ZrSn2N4 (Pm)

This crystal was built from GeSi2N4 (Pm; itself made from Si3N4 by substitution) by replacing Si by Sn, then replacing Ge by Zr.

How was it computed?
The geometry is from PBEsol (420 eV cutoff) under symmetry constraints. Single-point runs followed with the hybrid HSE06. Values from the machine-learned potential PET-MAD-S 1.6 follow a separate relaxation.

Computing times, on virtual CPUs of a shared Intel Xeon (Granite Rapids) server
Method | k-points | One run
PBEsol | 4×8×4 | 3.4 min on 1 CPU
r2SCAN | 4×8×4 | 1.7 min on 1 CPU
HSE06 | 2×4×2 | 6.8 min on 1 CPU
PET-MAD-S 1.6 | n/a | under 1 s on 1 CPU
One run is the wall time to compute the 14-atom cell from scratch, at fixed geometry with those k-points, plus any analysis of its bands, orbitals and charges, which differs between methods.

An atom moved by 1.0 Å as the cell relaxed, so its bonds may not be those that it was built with.

Where are the atoms?
The crystal is monoclinic (Pm). Its primitive cell in extended XYZ format, in Å:
14
Lattice="4.3249 0 -7.8539 0 -3.4737 0 -8.4373 0 0.1168" pbc="T T T"
N -3.917 0 -2.582
N -0.159 -1.737 -5.159
N -6.752 0 -2.702
N -5.64 -1.737 -0.047
N -1.005 -1.737 -2.015
N -3.055 0 -5.596
N 2.765 -1.737 -5.187
N 1.288 0 -7.743
Sn -2.034 -1.737 -5.955
Sn 0.649 -1.737 -3.292
Sn -2.073 0 -1.766
Sn 1.27 -1.737 -6.598
Zr -5.33 0 -1.092
Zr -4.794 0 -4.428

What is known of its stability?
At 0 K, PET-MAD-S 1.6 finds no imaginary vibration in a supercell of 56 atoms.

What does the calculation predict?
Property | Method and value
Band gap (eV) | PBEsol gives 0.75, HSE06 gives 1.84
Formation energy (eV/atom) | PBEsol gives −0.332, PET-MAD-S 1.6 gives −0.408
Volume per atom (Å³) | PBEsol gives 16.32, PET-MAD-S 1.6 gives 16.52
Bulk modulus (GPa) | PET-MAD-S 1.6 gives 100
Harmonic-mean electron mass (m_e) | PBEsol gives 0.237

In PBEsol the gap is nearly direct; the valence edge is mainly N p; the conduction edge is mainly Sn s and N s.